Relaxed structures: Ge3Si5

Biaxial strain was applied to Ge3Si5 in the (0001) plane. Positive strain is tensile. The atoms and the rest of the lattice relaxed, so that the only stress is the imposed one.

Ge3Si5 (P3m1), -0.5% biaxial strain in the (0001) plane, relaxed in PBEsol (GPAW):
{"group": "P3m1", "cell": {"a": 3.874, "c": 12.866}, "sites": [["Ge", "1b", "1/3", "2/3", 0.2797], ["Ge", "1b", "1/3", "2/3", 0.4711], ["Ge", "1b", "1/3", "2/3", 0.9673], ["Si", "1b", "1/3", "2/3", 0.7794], ["Si", "1c", "2/3", "1/3", 0.0321], ["Si", "1c", "2/3", "1/3", 0.2155], ["Si", "1c", "2/3", "1/3", 0.5354], ["Si", "1c", "2/3", "1/3", 0.7194]]}

Ge3Si5 (P3m1), -1% biaxial strain in the (0001) plane, relaxed in PBEsol (GPAW):
{"group": "P3m1", "cell": {"a": 3.855, "c": 12.889}, "sites": [["Ge", "1b", "1/3", "2/3", 0.28], ["Ge", "1b", "1/3", "2/3", 0.4709], ["Ge", "1b", "1/3", "2/3", 0.9671], ["Si", "1b", "1/3", "2/3", 0.7796], ["Si", "1c", "2/3", "1/3", 0.0323], ["Si", "1c", "2/3", "1/3", 0.2153], ["Si", "1c", "2/3", "1/3", 0.5357], ["Si", "1c", "2/3", "1/3", 0.7192]]}

Ge3Si5 (P3m1), -1.5% biaxial strain in the (0001) plane, relaxed in PBEsol (GPAW):
{"group": "P3m1", "cell": {"a": 3.835, "c": 12.913}, "sites": [["Ge", "1b", "1/3", "2/3", 0.2802], ["Ge", "1b", "1/3", "2/3", 0.4706], ["Ge", "1b", "1/3", "2/3", 0.9668], ["Si", "1b", "1/3", "2/3", 0.7799], ["Si", "1c", "2/3", "1/3", 0.0325], ["Si", "1c", "2/3", "1/3", 0.2151], ["Si", "1c", "2/3", "1/3", 0.5359], ["Si", "1c", "2/3", "1/3", 0.719]]}

Ge3Si5 (P3m1), -1.5% biaxial strain in the (0001) plane, other dimensions held, relaxed in PBEsol (GPAW):
{"group": "P3m1", "cell": {"a": 3.835, "c": 12.846}, "sites": [["Ge", "1b", "1/3", "2/3", 0.2801], ["Ge", "1b", "1/3", "2/3", 0.4708], ["Ge", "1b", "1/3", "2/3", 0.967], ["Si", "1b", "1/3", "2/3", 0.7797], ["Si", "1c", "2/3", "1/3", 0.0324], ["Si", "1c", "2/3", "1/3", 0.2152], ["Si", "1c", "2/3", "1/3", 0.5357], ["Si", "1c", "2/3", "1/3", 0.7191]]}
